Relaxed structures from a DFT study of Br on O's site in HfZrO4 (Cmmm)

They can include metastable forms and reference structures, such as a clean host or a free molecule. Learned potentials proposed many of the starting structures, and made any amorphous part.

A periodic cell (BrHf12O47Zr12, charge +1), relaxed in r2SCAN:
72
Lattice="6.855 -6.8707 0 -6.855 -6.8707 0 0 0 -9.7154" pbc="T T T"
O 1.334 -10.306 -9.714
O 2.026 -6.854 -9.714
Br -4.847 -6.413 -9.711
O -0.197 -12.426 -8.109
Zr -0.036 -10.331 -8.094
O 3.39 -8.975 -8.113
O -3.37 -8.948 -8.092
O -0.066 -8.181 -8.064
O -0.06 -5.564 -8.085
O 3.406 -4.746 -8.096
Zr -0.022 -3.451 -8.089
O -0.067 -1.321 -8.11
Zr 3.314 -6.866 -8.049
O -3.219 -4.747 -8.045
Zr -3.052 -6.9 -7.935
O -4.725 -6.844 -6.587
Hf -3.422 -10.302 -6.465
O 1.354 -10.345 -6.518
Hf -6.834 -6.851 -6.508
O 4.775 -6.887 -6.506
Hf -3.408 -3.42 -6.478
O 1.356 -3.417 -6.512
O -1.343 -10.289 -6.442
Hf 0.056 -6.86 -6.433
O 2.09 -6.855 -6.424
O -1.324 -3.382 -6.44
O -2.019 -6.871 -6.267
O 0.05 -12.429 -4.858
Zr 0.045 -10.3 -4.858
O -3.502 -8.968 -4.857
O 3.43 -8.964 -4.858
O 0.089 -8.203 -4.858
Zr 3.536 -6.872 -4.857
Zr -3.612 -6.844 -4.856
O 0.065 -5.517 -4.857
O 3.441 -4.75 -4.857
O -3.473 -4.744 -4.856
Zr 0.043 -3.401 -4.857
O 0.076 -1.281 -4.857
O -2.018 -6.876 -3.446
O -1.342 -10.289 -3.272
Hf 0.055 -6.861 -3.283
O 2.09 -6.856 -3.291
O -1.323 -3.381 -3.274
Hf -3.421 -10.301 -3.249
O 1.354 -10.345 -3.197
Hf -6.834 -6.851 -3.208
O 4.774 -6.886 -3.208
Hf -3.408 -3.418 -3.237
O 1.356 -3.418 -3.202
O -4.727 -6.843 -3.127
Zr -3.054 -6.897 -1.78
Zr 3.312 -6.866 -1.664
O -3.22 -4.746 -1.67
O -0.196 -12.427 -1.604
Zr -0.035 -10.331 -1.619
O 3.389 -8.974 -1.602
O -3.371 -8.948 -1.621
O -0.061 -8.181 -1.649
O -0.059 -5.565 -1.63
O 3.405 -4.746 -1.619
Zr -0.021 -3.452 -1.626
O -0.068 -1.321 -1.605
O -1.367 -10.278 0
Hf 6.447 -6.976 0
O -2.034 -6.897 0
Hf 0.024 -6.905 0.001
O 4.548 -6.866 0.001
Hf -3.422 -3.461 0.001
O -1.346 -3.361 0
O 1.336 -3.423 0.001
Hf 3.409 -3.43 0

A periodic cell (BrHf12O47Zr12, charge -1), relaxed in r2SCAN:
72
Lattice="6.855 -6.8707 0 -6.855 -6.8707 0 0 0 -9.7154" pbc="T T T"
Hf -0.024 -6.885 -9.709
O 2.013 -6.853 -9.714
O 4.532 -6.87 -9.713
Hf -3.421 -3.492 -9.714
O -1.349 -3.383 -9.714
O -0.207 -12.412 -8.109
Zr -0.023 -10.321 -8.096
O -3.356 -8.968 -8.081
O 3.374 -8.988 -8.117
O 0.009 -8.195 -8.073
O 0.002 -5.532 -8.088
O 3.395 -4.75 -8.102
Zr -0.012 -3.43 -8.091
O -0.1 -1.311 -8.121
Zr 3.279 -6.877 -8.045
O -3.221 -4.746 -8.036
Zr -3.061 -6.902 -7.876
O -4.786 -6.846 -6.644
O 1.357 -10.359 -6.51
Hf -3.423 -10.309 -6.469
O -1.347 -10.261 -6.453
O 4.76 -6.893 -6.536
Hf -6.813 -6.848 -6.495
Hf -3.411 -3.425 -6.474
O 1.36 -3.395 -6.507
Hf 0.033 -6.854 -6.444
O 2.101 -6.852 -6.397
O -1.329 -3.396 -6.449
O -1.959 -6.862 -6.184
O -0.036 -12.407 -4.858
Zr 0.031 -10.285 -4.859
O -3.513 -8.989 -4.858
O 3.45 -8.968 -4.857
O 0.125 -8.21 -4.857
Zr -3.605 -6.86 -4.872
Zr 3.569 -6.872 -4.857
O 0.105 -5.498 -4.851
O 3.467 -4.754 -4.856
O -3.487 -4.736 -4.855
Zr 0.033 -3.41 -4.857
O 0.007 -1.294 -4.857
O -1.97 -6.889 -3.501
O -1.347 -10.265 -3.263
Hf 0.044 -6.856 -3.275
O 2.102 -6.857 -3.318
O -1.33 -3.392 -3.268
O 1.356 -10.354 -3.203
Hf -3.423 -10.306 -3.245
O 4.764 -6.891 -3.18
Hf -6.809 -6.849 -3.22
Hf -3.411 -3.423 -3.241
O 1.359 -3.4 -3.205
O -4.77 -6.847 -3.072
Zr -3.059 -6.897 -1.833
Zr 3.28 -6.876 -1.665
O -3.218 -4.745 -1.678
O -0.198 -12.413 -1.609
Zr -0.027 -10.32 -1.622
O -3.355 -8.968 -1.633
O 3.375 -8.987 -1.596
O -0.009 -8.188 -1.639
O -0.024 -5.54 -1.626
O 3.393 -4.75 -1.614
Zr -0.018 -3.431 -1.625
O -0.095 -1.313 -1.597
Hf -3.439 -10.287 0
O -1.363 -10.271 0.001
O 1.346 -10.338 -0.001
O -2.048 -6.911 -0.011
Hf 6.445 -6.934 0
Br -4.823 -6.486 0
O 1.347 -3.389 -0.003

A periodic cell (BrHf12O47Zr12, atomic moments summing to 0.8 μB), relaxed in r2SCAN:
72
Lattice="6.855 -6.8707 0 -6.855 -6.8707 0 0 0 -9.7154" pbc="T T T"
Hf -0.003 -6.898 -9.712
O 2.017 -6.852 -9.714
O 4.539 -6.868 -9.714
Br -4.842 -6.463 -9.714
Hf -3.423 -3.474 -9.714
O -0.204 -12.418 -8.11
Zr -0.031 -10.329 -8.095
O -3.359 -8.961 -8.085
O 3.382 -8.98 -8.114
O -0.027 -8.188 -8.068
O -0.03 -5.549 -8.085
O 3.401 -4.748 -8.099
Zr -0.019 -3.441 -8.089
O -0.091 -1.318 -8.114
Zr 3.3 -6.869 -8.049
O -3.223 -4.744 -8.042
Zr -3.058 -6.899 -7.898
O -4.763 -6.844 -6.617
O 1.355 -10.351 -6.515
Hf -3.422 -10.303 -6.467
O 4.768 -6.888 -6.519
Hf -6.821 -6.849 -6.503
Hf -3.41 -3.423 -6.475
O 1.358 -3.407 -6.511
O -1.344 -10.278 -6.446
Hf 0.046 -6.858 -6.434
O 2.097 -6.853 -6.413
O -1.326 -3.39 -6.443
O -1.979 -6.865 -6.224
O 0.006 -12.418 -4.858
Zr 0.04 -10.294 -4.858
O -3.508 -8.981 -4.858
O 3.439 -8.965 -4.858
O 0.114 -8.209 -4.857
Zr -3.612 -6.853 -4.864
Zr 3.55 -6.87 -4.857
O 0.093 -5.505 -4.854
O 3.453 -4.752 -4.857
O -3.481 -4.737 -4.856
Zr 0.04 -3.405 -4.858
O 0.042 -1.287 -4.857
O -1.985 -6.88 -3.477
O -1.343 -10.278 -3.268
Hf 0.049 -6.86 -3.281
O 2.098 -6.854 -3.302
O -1.326 -3.388 -3.272
Hf -3.421 -10.3 -3.247
O 1.354 -10.349 -3.199
O 4.768 -6.887 -3.195
Hf -6.819 -6.85 -3.213
Hf -3.41 -3.421 -3.24
O 1.357 -3.409 -3.202
O -4.754 -6.845 -3.097
Zr -3.059 -6.895 -1.813
Zr 3.298 -6.869 -1.663
O -3.221 -4.743 -1.673
O -0.201 -12.42 -1.607
Zr -0.031 -10.329 -1.62
O -3.359 -8.961 -1.629
O 3.381 -8.979 -1.599
O -0.029 -8.186 -1.645
O -0.04 -5.553 -1.629
O 3.399 -4.747 -1.616
Zr -0.021 -3.441 -1.626
O -0.089 -1.318 -1.602
Hf -3.442 -10.29 0.001
O -1.364 -10.274 0
O 1.34 -10.324 0.001
Hf 6.446 -6.954 0
O -2.041 -6.902 -0.005
O -1.348 -3.372 0.001
O 1.34 -3.406 -0.001

A periodic cell (BrHf12O47Zr12, charge +1), relaxed in r2SCAN:
72
Lattice="6.855 -6.8707 0 -6.855 -6.8707 0 0 0 -9.7154" pbc="T T T"
O -1.328 -10.115 -9.694
O 2.069 -6.834 -9.694
Br -0.471 -12.303 -8.098
Zr 0.154 -9.874 -8.096
O -3.453 -8.956 -8.097
O 3.339 -8.982 -8.096
O -0.051 -7.971 -8.096
Zr 3.457 -6.873 -8.096
Zr -3.44 -6.849 -8.096
O 0.001 -5.484 -8.096
O -3.441 -4.745 -8.097
O 3.425 -4.742 -8.096
Zr 0.051 -3.454 -8.097
O 0.043 -1.359 -8.096
Hf -3.398 -10.267 -6.478
O 1.354 -10.253 -6.478
O -1.328 -10.113 -6.499
O -4.811 -6.929 -6.471
O -2.095 -6.828 -6.477
O 2.069 -6.833 -6.499
Hf -3.403 -3.417 -6.467
O -1.326 -3.381 -6.474
O 4.758 -7.101 -6.422
Hf -0.01 -6.758 -6.43
O 1.344 -3.384 -6.442
Hf 0.017 -0.342 -6.315
O -0.033 -12.477 -4.949
Zr -0.03 -10.336 -4.886
O 0.012 -8.195 -4.893
Zr 3.405 -6.888 -4.858
O -3.44 -4.767 -4.887
O 3.474 -4.763 -4.898
O -3.442 -8.984 -4.827
O 3.382 -9.004 -4.826
Zr -3.433 -6.874 -4.85
O -0.017 -5.559 -4.801
Zr -0.009 -3.5 -4.821
O 0.008 -1.397 -4.67
Hf -0.026 -13.614 -3.239
O 1.302 -10.371 -3.239
O -1.339 -10.343 -3.239
Hf 3.391 -10.339 -3.238
Hf -0.006 -6.978 -3.239
O -2.09 -6.896 -3.239
O 2.059 -6.889 -3.238
O -4.789 -6.788 -3.239
O 4.755 -6.824 -3.238
O -1.375 -3.496 -3.238
O 1.356 -3.527 -3.239
Hf 3.42 -3.472 -3.239
O 0.012 -1.397 -1.808
O -3.441 -8.984 -1.651
O 3.383 -9.004 -1.652
O -0.016 -5.559 -1.676
Zr -0.009 -3.501 -1.657
Zr -0.032 -10.336 -1.592
O 0.01 -8.195 -1.584
Zr -3.434 -6.874 -1.629
Zr 3.404 -6.888 -1.619
O -3.441 -4.767 -1.589
O 3.474 -4.763 -1.58
O -0.035 -12.478 -1.528
Hf 0.016 -0.342 -0.163
O 4.759 -7.103 -0.056
Hf -3.398 -10.267 0.001
O 1.353 -10.25 -0.001
O -4.811 -6.929 -0.007
O -2.096 -6.828 -0.001
Hf -0.01 -6.758 -0.047
Hf -3.403 -3.417 -0.01
O -1.326 -3.38 -0.004
O 1.344 -3.385 -0.035

A periodic cell (BrHf12O47Zr12, charge -1), relaxed in r2SCAN:
72
Lattice="6.855 -6.8707 0 -6.855 -6.8707 0 0 0 -9.7154" pbc="T T T"
O -1.344 -10.173 -9.702
O 1.337 -10.105 -9.694
O -2.088 -6.858 -9.701
O 2.084 -6.857 -9.709
O -0.01 -5.451 -8.162
O -0.077 -1.32 -8.249
Zr -0.072 -9.829 -8.098
O -3.419 -9.017 -8.082
O 3.477 -9.004 -8.086
O 0.015 -7.917 -8.073
Zr -3.472 -6.909 -8.107
Zr 3.456 -6.898 -8.107
O -3.533 -4.797 -8.138
O 3.546 -4.799 -8.141
Br 0.271 -12.325 -8.03
Zr -0.01 -3.333 -7.967
O -1.331 -10.211 -6.497
O 1.331 -10.116 -6.497
O 4.797 -7.02 -6.468
O -2.097 -6.814 -6.505
O 2.097 -6.813 -6.494
Hf -0.001 -6.598 -6.452
O -1.449 -3.762 -6.465
O 1.448 -3.776 -6.476
Hf -3.456 -3.494 -6.488
Hf 3.442 -3.512 -6.48
O -4.783 -7.132 -6.441
Hf -0.017 -0.514 -6.348
O 0.02 -12.436 -4.955
Zr 0.02 -10.321 -4.887
O -3.429 -9.036 -4.862
O 3.473 -9.024 -4.862
O -0.016 -8.151 -4.942
Zr -3.429 -6.921 -4.868
Zr 3.433 -6.914 -4.864
O -3.562 -4.807 -4.869
O 3.542 -4.81 -4.859
Zr 0.008 -3.356 -4.935
O 0.001 -5.533 -4.76
O -0.037 -1.356 -4.524
Hf 0.002 -13.528 -3.283
O -2.084 -6.917 -3.258
Hf -0.005 -6.948 -3.288
O 2.082 -6.926 -3.263
O -1.313 -10.311 -3.241
O 1.335 -10.291 -3.24
O -4.766 -6.83 -3.236
O 4.764 -6.8 -3.23
Hf -3.405 -3.486 -3.249
O -1.381 -3.499 -3.238
O 1.392 -3.469 -3.243
Hf 3.428 -3.483 -3.247
O -0.008 -1.368 -1.816
O -3.379 -9.011 -1.651
O 3.412 -9.001 -1.654
O 0.011 -5.539 -1.691
Zr 0.001 -3.47 -1.665
Zr 0.018 -10.26 -1.595
O -0.015 -8.157 -1.596
Zr -3.414 -6.907 -1.633
Zr 3.406 -6.899 -1.638
O -3.47 -4.786 -1.597
O 3.438 -4.785 -1.6
O 0.008 -12.399 -1.545
Hf -0.021 -0.262 -0.23
O -4.773 -7.054 -0.067
O 4.779 -6.95 -0.051
Hf -0.002 -6.704 -0.047
Hf -3.409 -3.432 -0.01
O -1.36 -3.398 -0.043
O 1.352 -3.378 -0.021
Hf 3.391 -3.44 -0.013

A periodic cell (BrHf12O47Zr12, atomic moments summing to 0.7 μB), relaxed in r2SCAN:
72
Lattice="6.855 -6.8707 0 -6.855 -6.8707 0 0 0 -9.7154" pbc="T T T"
O -1.35 -10.21 -9.713
O 1.331 -10.116 -9.699
O -2.085 -6.845 -9.701
O -0.064 -1.349 -8.174
Br 0.35 -12.329 -8.067
Zr -0.102 -9.856 -8.102
O -3.379 -9 -8.099
O 3.45 -8.983 -8.101
O 0.024 -7.944 -8.093
Zr -3.475 -6.894 -8.104
Zr 3.447 -6.878 -8.103
O -0.011 -5.472 -8.135
O -3.491 -4.776 -8.124
O 3.498 -4.777 -8.125
Zr -0.028 -3.406 -8.059
Hf 3.388 -10.314 -6.491
O -1.338 -10.234 -6.496
O 1.323 -10.121 -6.505
O 4.799 -6.996 -6.467
O -2.09 -6.821 -6.506
O 2.089 -6.819 -6.491
O -1.416 -3.572 -6.479
O 1.402 -3.577 -6.498
Hf 3.434 -3.462 -6.481
O -4.779 -7.133 -6.431
Hf -0.003 -6.687 -6.441
Hf -0.022 -0.449 -6.309
O 0.022 -12.466 -4.965
Zr 0.019 -10.341 -4.892
O -0.018 -8.176 -4.925
Zr -3.422 -6.907 -4.867
Zr 3.425 -6.896 -4.861
O -3.523 -4.789 -4.891
O 3.49 -4.792 -4.881
Zr 0.004 -3.404 -4.897
O -3.401 -9.022 -4.846
O 3.447 -9.007 -4.848
O 0.004 -5.538 -4.791
O -0.022 -1.375 -4.543
Hf 0.006 -13.56 -3.254
Hf -0.004 -6.959 -3.274
O -2.077 -6.904 -3.252
O 2.08 -6.913 -3.253
Hf -3.416 -3.483 -3.252
O -1.372 -3.517 -3.252
O 1.379 -3.491 -3.253
O -1.31 -10.35 -3.242
O 1.332 -10.323 -3.242
O -4.765 -6.818 -3.239
O 4.77 -6.789 -3.238
Hf 3.441 -3.481 -3.249
O -0.014 -1.387 -1.813
O -3.388 -9.011 -1.657
O 3.426 -8.998 -1.657
O 0.007 -5.551 -1.691
Zr 0.003 -3.487 -1.678
Zr 0.02 -10.303 -1.596
O -0.017 -8.176 -1.598
Zr -3.414 -6.901 -1.63
Zr 3.416 -6.89 -1.636
O -3.475 -4.777 -1.594
O 3.439 -4.779 -1.599
O 0.013 -12.438 -1.52
Hf -0.023 -0.309 -0.196
O -4.772 -7.081 -0.065
Hf -0.002 -6.738 -0.057
Hf 3.417 -10.29 -0.009
O 4.788 -6.952 -0.032
O 2.085 -6.842 0
O -1.351 -3.401 -0.042
O 1.335 -3.386 -0.02
Hf 3.404 -3.432 -0.015

A periodic cell (BrHf12O47Zr12, charge +1), relaxed in r2SCAN:
72
Lattice="6.855 -6.8707 0 -6.855 -6.8707 0 0 0 -9.7154" pbc="T T T"
Br -4.842 -6.732 -9.709
O -0.173 -12.432 -8.124
Zr -0.04 -10.331 -8.104
O -3.327 -8.958 -8.088
O 3.388 -8.988 -8.118
O -0.083 -8.187 -8.082
Zr 3.308 -6.87 -8.053
O -0.094 -5.569 -8.086
O -3.288 -4.778 -8.072
O 3.394 -4.755 -8.113
Zr -0.036 -3.436 -8.103
O -0.131 -1.321 -8.125
Zr -3.007 -6.878 -7.939
O -4.724 -6.869 -6.609
O -1.347 -10.318 -6.451
O 1.342 -10.342 -6.527
Hf -6.827 -6.874 -6.518
O 4.772 -6.881 -6.519
Hf -3.424 -3.432 -6.483
O -1.343 -3.413 -6.451
O 1.343 -3.414 -6.527
Hf 3.428 -3.437 -6.482
Hf 0.057 -6.877 -6.443
O 2.086 -6.87 -6.429
O -2.013 -6.879 -6.243
O 0.05 -12.447 -4.866
Zr 0.031 -10.32 -4.867
O -3.503 -8.983 -4.866
O 3.425 -8.978 -4.867
O 0.077 -8.218 -4.867
Zr -3.631 -6.87 -4.874
Zr 3.543 -6.875 -4.864
O 0.071 -5.53 -4.869
O -3.493 -4.759 -4.867
O 3.428 -4.763 -4.87
Zr 0.03 -3.425 -4.866
O 0.057 -1.299 -4.867
O -2.016 -6.878 -3.483
O -1.345 -10.319 -3.278
Hf 0.048 -6.872 -3.291
O 2.081 -6.869 -3.317
Hf -3.422 -3.432 -3.251
O -1.34 -3.417 -3.28
Hf 3.43 -3.442 -3.253
O 1.345 -10.346 -3.213
Hf -6.836 -6.869 -3.216
O 4.765 -6.877 -3.208
O 1.345 -3.414 -3.213
O -4.732 -6.869 -3.131
Zr -3.046 -6.88 -1.808
O -0.056 -8.189 -1.653
Zr 3.284 -6.871 -1.677
O -3.295 -4.774 -1.661
O -0.157 -12.434 -1.608
Zr -0.028 -10.329 -1.63
O -3.34 -8.964 -1.649
O 3.377 -8.987 -1.617
O -0.066 -5.567 -1.647
O 3.382 -4.756 -1.619
Zr -0.027 -3.434 -1.63
O -0.128 -1.324 -1.608
Hf -3.441 -10.28 -0.009
O -1.367 -10.311 -0.014
O 1.331 -10.346 -0.004
O -2.036 -6.894 -0.023
Hf 0.016 -6.887 -0.011
O 2.011 -6.866 0
O 4.512 -6.879 -0.019
Hf 6.412 -6.906 -0.011
Hf -3.435 -3.465 -0.01
O -1.364 -3.416 -0.013
O 1.328 -3.412 -0.005

A periodic cell (BrHf24O95Zr24, charge +1), relaxed in r2SCAN:
144
Lattice="-13.71 0 0 -6.855 -6.8707 9.7154 -6.855 6.8707 9.7154" pbc="T T T"
Zr -3.548 0.006 1.683
Zr -9.928 -0.036 1.812
O -15.821 -0.018 3.236
Hf -13.704 0.009 3.215
O -11.581 0.008 3.182
Hf -6.814 0.005 3.301
O -4.792 0.005 3.3
O -8.875 -0.011 3.474
Zr -13.709 -3.427 4.849
O -13.699 -1.31 4.845
O -13.708 1.309 4.848
Zr -13.706 3.429 4.847
Zr -6.851 -3.442 4.868
O -10.345 -2.112 4.862
O -3.448 -2.111 4.856
O -6.823 -1.337 4.89
Zr -17.111 -0.006 4.895
Zr -10.41 0.006 4.929
O -6.835 1.33 4.895
O -10.331 2.112 4.87
O -3.443 2.109 4.86
O -15.061 -3.4 6.441
O -12.384 -3.45 6.482
O -5.522 -3.498 6.512
Hf -17.145 -3.435 6.476
Hf -10.3 -3.429 6.478
O -8.223 -3.427 6.465
O -15.805 -0.006 6.5
Hf -13.745 -0.005 6.484
O -11.673 0.003 6.539
O -8.97 -0.005 6.484
Hf -6.883 -0.013 6.494
O -4.785 -0.005 6.491
Hf -17.152 3.422 6.467
O -15.071 3.429 6.453
O -12.384 3.441 6.484
Hf -10.297 3.437 6.479
O -8.218 3.429 6.477
O -5.521 3.458 6.507
O -16.966 -4.772 8.042
O -13.791 -5.567 8.066
O -7.06 -5.575 8.113
O -10.33 -4.765 8.09
Zr -6.901 -3.47 8.103
Zr -13.746 -3.434 8.088
O -17.164 -2.131 8.115
O -10.311 -2.116 8.101
O -13.735 -1.326 8.098
O -6.876 -1.345 8.099
Zr -17.169 -0.012 8.111
Zr -10.282 0.001 8.12
O -13.742 1.327 8.096
O -6.877 1.311 8.113
O -17.157 2.12 8.104
O -10.299 2.119 8.105
Zr -13.742 3.43 8.089
Zr -6.881 3.405 8.098
O -17.084 4.783 8.083
O -10.331 4.771 8.093
O -6.961 5.537 8.108
O -13.789 5.566 8.062
Br -18.575 -6.488 9.717
O -19.234 -3.489 9.716
Hf -17.137 -3.477 9.716
O -12.401 -3.466 9.716
O -15.067 -3.418 9.715
Hf -10.324 -3.437 9.716
O -8.243 -3.43 9.715
O -18.506 -0.004 9.716
O -15.812 -0.002 9.716
Hf -13.73 -0.001 9.715
O -11.651 0.004 9.716
O -8.945 -0.008 9.716
Hf -6.868 -0.04 9.716
Hf -17.153 3.439 9.715
O -15.075 3.44 9.715
Hf -10.32 3.443 9.716
O -19.232 3.471 9.716
O -12.399 3.466 9.716
O -8.232 3.467 9.716
O -15.777 6.834 9.715
Hf -7.292 6.758 9.715
Hf -13.712 6.865 9.715
O -11.705 6.869 9.716
O -9.191 6.869 9.716
O -20.772 -5.575 11.319
O -10.33 -4.765 11.341
Zr -20.611 -3.47 11.328
Zr -13.747 -3.434 11.343
O -17.164 -2.131 11.316
O -10.311 -2.116 11.331
O -20.586 -1.345 11.332
O -13.735 -1.326 11.333
Zr -17.168 -0.012 11.32
Zr -10.283 0.001 11.311
O -20.587 1.311 11.318
O -13.742 1.327 11.335
O -17.157 2.12 11.327
O -10.299 2.119 11.326
Zr -20.591 3.405 11.333
Zr -13.743 3.43 11.342
O -17.084 4.783 11.348
O -10.331 4.771 11.339
O -20.67 5.538 11.323
O -13.791 -5.567 11.365
O -16.965 -4.772 11.389
O -13.791 5.566 11.37
O -19.232 -3.498 12.918
O -12.384 -3.45 12.949
O -22.68 -0.005 12.947
Hf -20.593 -0.013 12.937
O -18.495 -0.004 12.94
O -15.805 -0.006 12.931
Hf -13.745 -0.006 12.947
O -11.673 0.003 12.892
O -12.384 3.441 12.947
O -19.231 3.458 12.925
O -21.933 -3.427 12.967
Hf -17.145 -3.436 12.955
O -15.061 -3.4 12.99
Hf -10.301 -3.429 12.954
O -21.928 3.429 12.954
Hf -17.152 3.421 12.965
O -15.071 3.429 12.978
Hf -10.297 3.437 12.953
O -20.532 -1.337 14.541
Zr -17.111 -0.007 14.537
Zr -10.41 0.006 14.502
O -20.546 1.33 14.536
Zr -13.709 -3.427 14.583
O -17.158 -2.111 14.575
O -10.345 -2.112 14.57
O -13.698 -1.31 14.586
O -13.708 1.309 14.583
O -17.153 2.109 14.571
O -10.33 2.112 14.562
O -22.585 -0.015 15.959
Hf -20.525 0.004 16.13
O -18.502 0.004 16.131
O -15.821 -0.017 16.195
Hf -13.704 0.009 16.215
O -11.582 0.009 16.249
Zr -23.64 -0.034 17.62
Zr -17.259 0.006 17.748

A periodic cell (BrHf12O47Zr12, charge +1), relaxed in HSE06:
72
Lattice="6.855 -6.8707 0 -6.855 -6.8707 0 0 0 -9.7154" pbc="T T T"
O 1.324 -10.31 -9.714
O 2.034 -6.853 -9.714
Br -4.845 -6.416 -9.713
O -0.189 -12.422 -8.113
Zr -0.035 -10.333 -8.095
O 3.389 -8.966 -8.11
O -3.367 -8.938 -8.09
O -0.062 -8.189 -8.066
O -0.06 -5.556 -8.085
O 3.404 -4.752 -8.097
Zr -0.021 -3.45 -8.088
O -0.07 -1.327 -8.109
Zr 3.315 -6.864 -8.048
O -3.226 -4.754 -8.048
Zr -3.058 -6.896 -7.932
O -4.708 -6.843 -6.574
Hf -3.421 -10.3 -6.466
O 1.339 -10.345 -6.516
Hf -6.83 -6.851 -6.507
O 4.763 -6.884 -6.502
Hf -3.411 -3.421 -6.477
O 1.343 -3.419 -6.51
O -1.331 -10.289 -6.444
Hf 0.063 -6.861 -6.437
O 2.103 -6.854 -6.428
O -1.314 -3.389 -6.442
O -2.024 -6.873 -6.277
O 0.047 -12.422 -4.857
Zr 0.041 -10.304 -4.857
O -3.5 -8.961 -4.857
O 3.429 -8.957 -4.857
O 0.091 -8.21 -4.858
Zr 3.535 -6.871 -4.857
Zr -3.601 -6.846 -4.857
O 0.066 -5.513 -4.857
O -3.47 -4.752 -4.856
O 3.442 -4.757 -4.857
Zr 0.039 -3.4 -4.857
O 0.071 -1.29 -4.857
O -2.024 -6.876 -3.437
O -1.33 -10.289 -3.27
Hf 0.062 -6.862 -3.278
O 2.103 -6.854 -3.286
O -1.314 -3.388 -3.272
Hf -3.421 -10.299 -3.248
O 1.339 -10.345 -3.199
Hf -6.83 -6.851 -3.209
O 4.762 -6.884 -3.212
Hf -3.411 -3.419 -3.237
O 1.343 -3.419 -3.204
O -4.709 -6.842 -3.14
Zr -3.061 -6.894 -1.782
Zr 3.314 -6.864 -1.666
O -3.227 -4.754 -1.666
O -0.188 -12.422 -1.601
Zr -0.034 -10.333 -1.619
O 3.389 -8.965 -1.603
O -3.368 -8.938 -1.624
O -0.059 -8.189 -1.647
O -0.06 -5.556 -1.629
O 3.403 -4.752 -1.617
Zr -0.02 -3.45 -1.626
O -0.07 -1.328 -1.606
O -1.354 -10.281 0
Hf 6.438 -6.977 -0.001
O -2.051 -6.893 0
Hf 0.021 -6.906 0
O 4.534 -6.866 0
Hf -3.423 -3.458 0.001
O -1.335 -3.364 0
O 1.324 -3.423 0.001
Hf 3.41 -3.423 0

A periodic cell (BrHf12O47Zr12, net moment 1 μB), relaxed in HSE06:
72
Lattice="6.855 -6.8707 0 -6.855 -6.8707 0 0 0 -9.7154" pbc="T T T"
Hf 6.423 -6.957 -9.712
O 4.519 -6.872 -9.713
O -0.195 -12.424 -8.116
Zr -0.017 -10.343 -8.098
O -3.358 -8.966 -8.081
O 3.383 -8.982 -8.117
O 0.009 -8.213 -8.079
Zr 3.278 -6.879 -8.055
O 0.007 -5.549 -8.094
O 3.393 -4.765 -8.107
Zr -0.006 -3.447 -8.093
O -0.102 -1.337 -8.117
O -3.248 -4.762 -8.047
Zr -3.103 -6.903 -7.881
O -4.781 -6.848 -6.622
O 1.343 -10.367 -6.508
O -1.327 -10.291 -6.457
Hf -6.825 -6.863 -6.492
Hf 0.059 -6.871 -6.455
O 4.75 -6.892 -6.53
Hf 3.437 -3.45 -6.473
Hf -3.409 -3.43 -6.477
O -1.312 -3.419 -6.455
O 1.347 -3.408 -6.505
O 2.116 -6.864 -6.408
O -1.954 -6.859 -6.246
O -0.019 -12.421 -4.853
Zr 0.032 -10.308 -4.859
O -3.486 -8.986 -4.864
O 3.447 -8.969 -4.859
O 0.114 -8.228 -4.861
Zr -3.562 -6.868 -4.89
Zr 3.571 -6.88 -4.86
O 0.103 -5.515 -4.857
O -3.469 -4.753 -4.861
O 3.457 -4.771 -4.857
Zr 0.031 -3.424 -4.859
O 0.006 -1.314 -4.855
O -1.974 -6.885 -3.436
O -1.328 -10.287 -3.265
Hf 0.07 -6.873 -3.28
O 2.119 -6.869 -3.304
O -1.314 -3.419 -3.266
O 1.342 -10.365 -3.208
Hf -3.418 -10.313 -3.248
Hf -6.801 -6.865 -3.215
O 4.76 -6.893 -3.195
Hf -3.41 -3.432 -3.243
O 1.346 -3.407 -3.211
O -4.739 -6.864 -3.102
Zr -3.074 -6.899 -1.818
Zr 3.302 -6.879 -1.669
O -3.241 -4.765 -1.671
O -0.192 -12.424 -1.605
Zr -0.023 -10.34 -1.622
O -3.354 -8.962 -1.635
O 3.39 -8.984 -1.603
O -0.015 -8.207 -1.646
O -0.02 -5.555 -1.633
O 3.399 -4.762 -1.616
Zr -0.013 -3.45 -1.626
O -0.101 -1.337 -1.599
O 1.334 -10.352 -0.005
Hf -3.435 -10.293 -0.002
O -1.345 -10.283 0
O -2.055 -6.904 -0.014
Hf -0.014 -6.906 -0.001
O 2.024 -6.867 -0.011
Br -4.841 -6.507 -0.006
Hf -3.419 -3.484 -0.001
O -1.33 -3.409 0.001
O 1.335 -3.4 -0.005
